Relaxed structures: Be

Biaxial strain was applied to pure Be in the (0001) plane. Positive strain is tensile. The atoms and the rest of the lattice relaxed, so that the only stress is the imposed one.

Be (P63/mmc), -0.8% biaxial strain in the (0001) plane, relaxed in PBEsol (VASP):
{"group": "P6_3/mmc", "cell": {"a": 2.239, "c": 3.562}, "sites": [["Be", "2d", "1/3", "2/3", 0.75]]}

Be (P63/mmc), +0.8% biaxial strain in the (0001) plane, relaxed in PBEsol (VASP):
{"group": "P6_3/mmc", "cell": {"a": 2.275, "c": 3.561}, "sites": [["Be", "2d", "1/3", "2/3", 0.75]]}

Be (P63/mmc), +1.6% biaxial strain in the (0001) plane, relaxed in PBEsol (VASP):
{"group": "P6_3/mmc", "cell": {"a": 2.293, "c": 3.56}, "sites": [["Be", "2d", "1/3", "2/3", 0.75]]}

Be (P63/mmc), +1.6% biaxial strain in the (0001) plane, other dimensions held, relaxed in PBEsol (VASP):
{"group": "P6_3/mmc", "cell": {"a": 2.293, "c": 3.562}, "sites": [["Be", "2d", "1/3", "2/3", 0.75]]}
